Cubic CaScZn4 from first principles

This crystal was modelled from CaYZn4 (F-43m) by replacing Y by Sc.

Method
Our DFT code relaxed the cell in r2SCAN, with our DFT code's soft PAW datasets, plane waves to 500 eV, Gaussian smearing of 0.1 eV. A copy was also relaxed with PBEsol (our DFT code).

Computing times, on virtual CPUs of a shared AMD EPYC server
Method | k-points | One run
r2SCAN (our DFT code) | 9×9×9 | 47 s on 1 CPU
PBEsol (our DFT code) | 9×9×9 | 26 s on 1 CPU
TPSS (VASP) | 9×9×9 | not given
HSE06 (our DFT code) | 7×7×7 | 63 s on 4 CPUs
One run is the wall time to compute the 6-atom cell from scratch, at fixed geometry with those k-points, plus any analysis of its bands, orbitals and charges, which differs between methods.

The plasma energy is the unscreened one, from the bands' slopes on the Fermi surface, which was sampled on a fine grid of its own, and not on the k-mesh. It is not the plasmon's energy, which is shifted by transitions between bands. Among metals that have been measured, Drude fits to optical data mostly come within 10% of such values for simple and noble metals. They are up to about 40% lower for transition metals and their compounds, and lower still for strongly correlated ones. The resistivity is only the part that phonons cause in a perfect, ordered crystal, by the Boltzmann equation with harmonic phonons and no thermal expansion. In tests, half of 74 compounds measured 1.1 to 2 times r2SCAN's value, or 1.2 to 2.1 times PBEsol's, in part from their defects. A quarter measured more, carbides often several times as much, and a few about a third less than was computed.

Structure
Cubic, F-43m (No. 216), with a = 7.541 Å
Ca 4a (0, 0, 0)
Zn 16e (0.124, 0.124, 0.624)
Sc 4c (1/4, 1/4, 1/4)

Properties
Property | Method and value
Formation energy (eV/atom) | r2SCAN gives −0.301, PBEsol gives −0.278
Volume per atom (Å³) | r2SCAN gives 17.87, PBEsol gives 17.48
Resistivity from phonons at 300 K (mean over directions), in μΩ cm | r2SCAN gives 17.9, PBEsol gives 19.3
Drude plasma energy (mean over directions), in eV | r2SCAN gives 4.94, PBEsol gives 4.65

It has no band gap in r2SCAN, and the states at the Fermi level are mainly Sc d and Zn p. It has none in HSE06 either.

Stability
At 0 K, r2SCAN finds no imaginary vibration in a supercell of 48 atoms.